Relaxed structures: LaAlWO6

Films of LaAlWO6 with (11-20) faces were cut to different thicknesses. Each has the bulk's composition, and bare surfaces. The in-plane lattice was held at the bulk's, and all atoms relaxed.

LaAlWO6 (P312), relaxed in r2SCAN+D3(BJ):
{"group": "P312", "cell": {"a": 5.055, "c": 5.162}, "sites": [["Al", "1d", "1/3", "2/3", 0.5], ["La", "1a", 0, 0, 0], ["O", "6l", 0.0023, 0.3809, 0.7066], ["W", "1f", "2/3", "1/3", 0.5]]}

The (11-20) surface of LaAlWO6 (P312), 5.1 Å film, relaxed in HSE06:
18
Lattice="5.1842 0 0 0 8.7555 0 0 0 17.4509" pbc="T T F"
O 3.126 7.03 5.54
W 2.772 7.327 7.168
O 1.567 0.005 7.415
O 3.186 2.921 7.446
O 3.948 0.052 7.629
O 1.61 5.963 7.674
Al 2.725 1.349 8.023
La 5.033 4.037 8.006
O 3.968 6.339 8.357
O 1.216 1.961 9.094
Al 2.459 5.727 9.428
La 0.151 8.414 9.445
O 3.574 1.585 9.777
O 1.237 4.43 9.822
O 3.617 4.382 10.036
O 1.998 7.298 10.005
W 2.412 2.949 10.283
O 2.058 2.652 11.911

The (11-20) surface of LaAlWO6 (P312), 5.1 Å film, relaxed in PBEsol:
18
Lattice="5.1507 0 0 0 8.7606 0 0 0 17.4509" pbc="T T F"
O 3.087 7.045 5.526
W 2.745 7.329 7.172
O 1.525 0.004 7.412
O 3.133 2.951 7.487
O 3.927 0.066 7.606
O 1.597 5.936 7.666
Al 2.688 1.348 8.033
La 5.023 4.021 8.025
O 3.979 6.342 8.344
O 1.171 1.962 9.107
Al 2.463 5.728 9.418
La 0.128 8.402 9.425
O 3.554 1.556 9.784
O 1.223 4.446 9.845
O 3.626 4.384 10.039
O 2.017 7.331 9.964
W 2.405 2.949 10.279
O 2.064 2.665 11.925

The (11-20) surface of LaAlWO6 (P312), 5.1 Å film, relaxed in r2SCAN:
18
Lattice="5.1859 0 0 0 8.7724 0 0 0 17.4509" pbc="T T F"
O 3.131 7.051 5.528
W 2.78 7.345 7.166
O 1.563 0.006 7.416
O 3.157 2.933 7.451
O 3.955 0.065 7.625
O 1.615 5.972 7.677
Al 2.717 1.35 8.032
La 5.046 4.016 7.996
O 3.987 6.35 8.351
O 1.199 1.964 9.1
Al 2.469 5.736 9.419
La 0.14 8.403 9.455
O 3.571 1.586 9.774
O 1.231 4.451 9.826
O 3.622 4.392 10.035
O 2.029 7.319 10
W 2.406 2.959 10.285
O 2.055 2.665 11.923

The (11-20) surface of LaAlWO6 (P312), 5.1 Å film, relaxed in r2SCAN+D3(BJ):
18
Lattice="5.1617 0 0 0 8.7559 0 0 0 17.4509" pbc="T T F"
O 3.121 7.04 5.526
W 2.77 7.333 7.164
O 1.549 0.003 7.417
O 3.125 2.935 7.455
O 3.94 0.071 7.623
O 1.613 5.955 7.676
Al 2.696 1.348 8.035
La 5.032 4.001 7.987
O 3.981 6.338 8.348
O 1.181 1.96 9.103
Al 2.466 5.726 9.416
La 0.13 8.379 9.464
O 3.549 1.577 9.775
O 1.221 4.449 9.828
O 3.613 4.381 10.034
O 2.037 7.312 9.996
W 2.391 2.955 10.287
O 2.041 2.662 11.925

The (11-20) surface of LaAlWO6 (P312), 7.6 Å film, relaxed in HSE06:
27
Lattice="5.1842 0 0 0 8.7555 0 0 0 19.9798" pbc="T T F"
O 3.15 2.779 6.51
O 3.568 6.043 6.526
O 3.595 0.007 6.814
La 4.702 3.984 7.269
Al 2.603 1.415 7.484
W 2.85 7.282 7.593
O 1.508 8.753 7.955
O 1.584 6.138 8.382
O 1.402 2.596 8.562
O 3.694 1.767 8.932
O 3.768 7.186 9.15
O 3.576 4.427 9.29
La 0 0.259 9.99
W 2.592 2.95 9.99
Al 2.592 5.859 9.99
O 1.608 4.427 10.69
O 1.416 7.186 10.83
O 1.49 1.767 11.048
O 3.782 2.596 11.417
O 3.6 6.138 11.598
O 3.676 8.753 12.025
W 2.334 7.282 12.387
Al 2.581 1.415 12.496
La 0.482 3.984 12.711
O 1.589 0.007 13.166
O 2.034 2.779 13.47
O 1.616 6.043 13.453

The (11-20) surface of LaAlWO6 (P312), 7.6 Å film, relaxed in PBEsol:
27
Lattice="5.1507 0 0 0 8.7606 0 0 0 19.9798" pbc="T T F"
O 3.021 2.81 6.502
O 3.598 6.025 6.562
O 3.511 0.011 6.757
La 4.633 3.95 7.265
Al 2.521 1.409 7.469
W 2.835 7.281 7.606
O 1.458 8.743 7.99
O 1.563 6.126 8.379
O 1.331 2.57 8.599
O 3.666 1.789 8.878
O 3.759 7.223 9.169
O 3.556 4.435 9.28
La 0 0.326 9.99
W 2.575 2.948 9.99
Al 2.575 5.869 9.99
O 1.595 4.435 10.7
O 1.392 7.223 10.811
O 1.484 1.789 11.102
O 3.82 2.57 11.381
O 3.588 6.126 11.6
O 3.693 8.743 11.989
W 2.316 7.281 12.373
Al 2.629 1.409 12.511
La 0.518 3.95 12.715
O 1.64 0.011 13.223
O 1.553 6.025 13.418
O 2.13 2.81 13.478

The (11-20) surface of LaAlWO6 (P312), 7.6 Å film, relaxed in r2SCAN:
27
Lattice="5.1859 0 0 0 8.7724 0 0 0 19.9798" pbc="T T F"
O 3.142 2.797 6.513
O 3.581 6.055 6.52
O 3.604 0.014 6.816
La 4.726 3.992 7.269
Al 2.6 1.419 7.479
W 2.853 7.294 7.592
O 1.501 8.77 7.95
O 1.579 6.137 8.376
O 1.391 2.593 8.56
O 3.695 1.773 8.922
O 3.768 7.194 9.16
O 3.585 4.439 9.293
La 0 0.266 9.99
W 2.593 2.956 9.99
Al 2.593 5.866 9.99
O 1.601 4.439 10.687
O 1.418 7.194 10.82
O 1.49 1.773 11.058
O 3.795 2.593 11.42
O 3.607 6.137 11.604
O 3.685 8.77 12.03
W 2.333 7.294 12.388
Al 2.586 1.419 12.501
La 0.459 3.992 12.711
O 1.582 0.014 13.164
O 2.044 2.797 13.467
O 1.605 6.055 13.46

The (11-20) surface of LaAlWO6 (P312), 7.6 Å film, relaxed in r2SCAN+D3(BJ):
27
Lattice="5.1617 0 0 0 8.7559 0 0 0 19.9798" pbc="T T F"
O 3.137 2.799 6.52
O 3.566 6.044 6.516
O 3.6 0.014 6.823
La 4.727 3.994 7.276
Al 2.593 1.419 7.479
W 2.839 7.279 7.591
O 1.49 8.753 7.944
O 1.564 6.119 8.373
O 1.381 2.589 8.558
O 3.68 1.766 8.926
O 3.75 7.174 9.162
O 3.577 4.431 9.298
La 0 0.259 9.99
W 2.581 2.95 9.99
Al 2.581 5.854 9.99
O 1.585 4.431 10.682
O 1.412 7.174 10.818
O 1.482 1.766 11.054
O 3.78 2.589 11.422
O 3.598 6.119 11.607
O 3.671 8.753 12.036
W 2.323 7.279 12.388
Al 2.569 1.419 12.501
La 0.435 3.994 12.704
O 1.562 0.014 13.157
O 2.025 2.799 13.46
O 1.596 6.044 13.464

The (11-20) surface of LaAlWO6 (P312), 10.1 Å film, relaxed in HSE06:
36
Lattice="5.1842 0 0 0 8.7555 0 0 0 22.5087" pbc="T T F"
O 3.961 6.095 6.471
O 3.867 2.772 6.63
O 4.406 0.003 7.285
O 2.045 0.022 7.433
Al 3.19 1.47 7.537
La 0.026 4.08 7.613
W 3.283 7.29 7.561
O 1.827 6.301 8.28
O 1.693 2.398 8.419
O 3.962 1.791 9.193
O 4.023 7.061 9.209
La 0.532 0.112 9.347
O 3.679 4.395 9.334
W 2.619 2.934 10.046
Al 2.636 5.83 9.95
O 1.482 4.359 10.313
O 1.693 7.235 10.795
O 1.667 1.518 10.9
O 3.517 5.896 11.609
O 3.491 2.857 11.713
O 3.703 8.737 12.195
W 2.565 7.312 12.463
Al 2.548 1.452 12.558
O 1.505 0.018 13.175
La 4.652 4.49 13.162
O 1.161 2.683 13.3
O 1.222 6.168 13.316
O 3.491 6.776 14.09
O 3.357 1.924 14.229
W 1.902 2.912 14.947
La 5.158 8.458 14.896
Al 1.995 5.847 14.972
O 3.139 4.4 15.076
O 0.778 4.381 15.224
O 1.317 7.15 15.879
O 1.223 1.718 16.038

The (11-20) surface of LaAlWO6 (P312), 10.1 Å film, relaxed in PBEsol:
36
Lattice="5.1507 0 0 0 8.7606 0 0 0 22.5087" pbc="T T F"
O 4.04 6.07 6.493
O 3.951 2.807 6.654
O 4.47 8.76 7.261
O 2.098 0.023 7.386
Al 3.253 1.476 7.518
W 3.334 7.289 7.559
La 0.129 4.119 7.669
O 1.844 6.313 8.258
O 1.737 2.373 8.391
O 4.006 1.778 9.206
O 4.048 7.086 9.232
La 0.615 0.11 9.296
O 3.712 4.404 9.347
Al 2.636 5.832 9.944
W 2.649 2.924 10.032
O 1.468 4.35 10.236
O 1.676 7.244 10.775
O 1.668 1.508 10.887
O 3.482 5.888 11.621
O 3.475 2.863 11.734
O 3.682 8.731 12.272
W 2.502 7.304 12.477
Al 2.515 1.452 12.565
O 1.438 0.024 13.162
La 4.535 4.49 13.212
O 1.103 2.705 13.277
O 1.145 6.158 13.303
O 3.413 6.753 14.118
O 3.307 1.933 14.251
La 5.021 8.499 14.84
W 1.816 2.909 14.949
Al 1.898 5.857 14.991
O 3.052 4.403 15.123
O 0.681 4.379 15.248
O 1.2 7.187 15.855
O 1.11 1.689 16.015

The (11-20) surface of LaAlWO6 (P312), 10.1 Å film, relaxed in r2SCAN:
36
Lattice="5.1859 0 0 0 8.7724 0 0 0 22.5087" pbc="T T F"
O 3.924 6.104 6.46
O 3.839 2.783 6.631
O 4.384 0.003 7.283
O 2.012 0.029 7.431
Al 3.168 1.472 7.539
La 0.008 4.102 7.609
W 3.248 7.306 7.558
O 1.781 6.314 8.286
O 1.667 2.401 8.42
O 3.945 1.792 9.192
O 3.992 7.067 9.213
O 3.639 4.409 9.318
La 0.501 0.103 9.369
W 2.592 2.938 10.049
Al 2.603 5.839 9.95
O 1.449 4.372 10.348
O 1.677 7.245 10.804
O 1.657 1.513 10.917
O 3.529 5.9 11.592
O 3.508 2.859 11.704
O 3.737 8.759 12.161
W 2.594 7.325 12.46
Al 2.583 1.452 12.559
La 4.684 4.489 13.14
O 1.547 0.023 13.191
O 1.194 2.681 13.296
O 1.241 6.179 13.317
O 3.519 6.787 14.088
O 3.404 1.928 14.222
La 5.177 8.489 14.9
W 1.938 2.92 14.95
Al 2.018 5.858 14.97
O 3.174 4.415 15.078
O 0.802 4.389 15.226
O 1.347 7.169 15.878
O 1.262 1.718 16.048

The (11-20) surface of LaAlWO6 (P312), 10.1 Å film, relaxed in r2SCAN+D3(BJ):
36
Lattice="5.1617 0 0 0 8.7559 0 0 0 22.5087" pbc="T T F"
O 3.85 6.09 6.462
O 3.763 2.778 6.628
O 4.322 0.001 7.291
O 1.95 0.03 7.451
Al 3.109 1.468 7.548
La 5.128 4.094 7.597
W 3.185 7.293 7.567
O 1.721 6.299 8.304
O 1.614 2.404 8.439
O 3.896 1.792 9.19
O 3.935 7.05 9.217
O 3.577 4.403 9.306
La 0.449 0.1 9.405
Al 2.556 5.827 9.957
W 2.547 2.936 10.059
O 1.411 4.368 10.401
O 1.651 7.231 10.821
O 1.636 1.507 10.933
O 3.526 5.885 11.576
O 3.511 2.853 11.687
O 3.75 8.746 12.108
W 2.615 7.314 12.45
Al 2.606 1.449 12.552
La 4.712 4.478 13.104
O 1.584 0.025 13.203
O 1.226 2.672 13.291
O 1.266 6.17 13.319
O 3.547 6.782 14.07
O 3.441 1.921 14.205
W 1.977 2.915 14.942
La 0.034 8.471 14.911
Al 2.053 5.846 14.96
O 3.212 4.408 15.057
O 0.84 4.379 15.218
O 1.398 7.156 15.881
O 1.311 1.712 16.046
